Relaxed structures: MgTe

Biaxial strain was applied to MgTe in the (0001) plane. Positive strain is tensile. The atoms and the rest of the lattice relaxed, so that the only stress is the imposed one.

MgTe (P63mc), +1.2% biaxial strain in the (0001) plane, relaxed in PBEsol (VASP):
{"group": "P6_3mc", "cell": {"a": 4.617, "c": 7.33}, "sites": [["Mg", "2b", "1/3", "2/3", 0.9942], ["Te", "2b", "1/3", "2/3", 0.3758]]}

MgTe (P63mc), +2.4% biaxial strain in the (0001) plane, relaxed in PBEsol (VASP):
{"group": "P6_3mc", "cell": {"a": 4.672, "c": 7.244}, "sites": [["Mg", "2b", "1/3", "2/3", 0.9917], ["Te", "2b", "1/3", "2/3", 0.3783]]}

MgTe (P63mc), +2.4% biaxial strain in the (0001) plane, other dimensions held, relaxed in PBEsol (VASP):
{"group": "P6_3mc", "cell": {"a": 4.672, "c": 7.414}, "sites": [["Mg", "2b", "1/3", "2/3", 0.9943], ["Te", "2b", "1/3", "2/3", 0.3757]]}
